Crystal record: Co2Ni3Cu3 (P4mm)

The starting structure is that of Ni (Fm-3m), with 1/4 of the Ni replaced by Co and 3/8 of the Ni replaced by Cu in one ordered arrangement.

How was it computed?
Structure relaxed by PBEsol in the program VASP. Also run on that structure: SCAN (VASP). Relaxed separately: the machine-learned potential SevenNet-0.

Computing times, on virtual CPUs of a shared Intel Xeon server
Method | k-points | One run
PBEsol (VASP) | 14×14×3 | 2.2 min on 6 CPUs
SCAN (VASP) | 14×14×3 | 12 min on 6 CPUs
SevenNet-0 | n/a | under 1 s on 1 CPU
One run is the wall time to compute the 8-atom cell from scratch, at fixed geometry with those k-points, plus any analysis of its bands, orbitals and charges, which differs between methods.

The density of states is a broadened average over interpolated bands, and can be 20% or more from the value at the Fermi level itself. The spins were started parallel, and another order may lie lower. The k-mesh alone can make changes of about 3% in the density of states, so its trend here is hardly resolved.

Where are the atoms?
The crystal is tetragonal, P4mm (No. 99), with a = 2.471 Å, c = 14.042 Å. Its sites are Co 1a (0, 0, 0.9905), 1b (1/2, 1/2, 0.8734); Ni 1a (0, 0, 0.5072), 1b (1/2, 1/2, 0.6277), 1a (0, 0, 0.7505); Cu 1b (1/2, 1/2, 0.1199), 1a (0, 0, 0.2503), 1b (1/2, 1/2, 0.3805).

What does the calculation predict?
Property | PBEsol | SevenNet-0 | SCAN
Formation energy (eV/atom) | 0.032 | 0.053 | n/a
Spin moment per atom (μB) | 0.58 | n/a | 0.70
Volume per atom (Å³) | 10.72 | 11.16 | n/a
Bulk modulus (GPa) | n/a | 178 | n/a
Density of states at E_F (states/eV per atom) | 1.06 | n/a | 0.69

It has no band gap in PBEsol, and the states at the Fermi level are mainly Ni d and Co d. In Quantum ESPRESSO, PBEsol converged to another spin state.

What is known of its stability?
At 0 K, SevenNet-0 finds no imaginary vibration at the zone centre. In PBEsol it is unstable against its elements.